Cubic Pd3Al from first principles

This crystal was built from Pd3Sn (Pm-3m) by replacing Sn by Al, then relaxing it anew from a structure of space group Fm-3m.

Method
r2SCAN: meta-GGA DFT (VASP), gave the structure
HSE06: hybrid DFT (VASP), at the r2SCAN geometry
RPA@r2SCAN: random-phase approximation (VASP), at the r2SCAN geometry

Computing times, on virtual CPUs of a shared Intel Xeon server
Method | k-points | One run
r2SCAN (VASP) | 11×11×11 | not given
r2SCAN (GPAW) | 11×11×11 | 6 min on 2 CPUs
MVS (VASP) | 11×11×11 | not given
rSCAN (VASP) | 11×11×11 | not given
HSE06 (VASP) | 10×10×10 | not given
RPA@r2SCAN (VASP) | n/a | not given
PBEsol+DMFT (w2dynamics) | 16×16×16 | not given
One run is the wall time to compute the 4-atom cell from scratch, at fixed geometry with those k-points, plus any analysis of its bands, orbitals and charges, which differs between methods. HSE06 (VASP) takes its exact exchange from every second k-point along each axis. The RPA's time for a cell covers about twenty starts of its program, on the primitive cell and several k-meshes, which count as one run. DMFT's k-points and times are for primitive cells, which can have fewer atoms, and one run covers its bands and all the iterations of its loop.

A machine-learned potential finds that this structure, once disturbed, distorts and gains at least 49 meV per atom. The RPA's numerical error is about 5 meV per atom in a crystal with a clear gap and 15 in one without, or at times three times that, so it doesn't resolve smaller differences. The Fermi velocity is from interpolated bands, which at times puts it 10 to 20% too low. HSE06 tends to make a metal's bands too wide and its moments too large, so a GGA is often nearer to measurement. The density of states is a broadened average over interpolated bands, and can be 20% or more from the value at the Fermi level itself.

Properties
Formation energy (eV/atom): r2SCAN gives −0.588, RPA@r2SCAN gives −0.606
Volume per atom (Å³): r2SCAN gives 14.64
Density of states at E_F (states/eV per atom): r2SCAN gives 0.36, HSE06 gives 0.27
Mean Fermi velocity (10⁵ m/s): r2SCAN gives 6.7, HSE06 gives 8.6

It has no band gap in r2SCAN, and the states at the Fermi level are mainly Pd d. It has none in HSE06 either. Dynamical mean-field theory (PBEsol+DMFT in w2dynamics; U = 5.1 eV and J = 0.7 eV on Pd d) describes the paramagnet at 600 K. Such results depend on U and J. The paramagnet is a Fermi liquid. It has a mass enhancement of 1.0 and no large unscreened d moment.

Stability
At 0 K, the machine-learned potential PET-MAD-S 1.6 finds it unstable against strain. In r2SCAN another structure, of space group I4/mmm, lies 29 meV/atom lower. In RPA@r2SCAN (VASP), at the r2SCAN geometry, another structure, of space group Pm-3m, lies 24 meV/atom lower.

Structure
data_Pd3Al
_symmetry_space_group_name_H-M 'Fm-3m'
_symmetry_Int_Tables_number 225
_cell_length_a 6.164
_cell_length_b 6.164
_cell_length_c 6.164
_cell_angle_alpha 90
_cell_angle_beta 90
_cell_angle_gamma 90
loop_
_atom_site_label
_atom_site_fract_x
_atom_site_fract_y
_atom_site_fract_z
Pd1 0 0 0
Pd2 0.25 0.25 0.25
Al1 0 0 0.5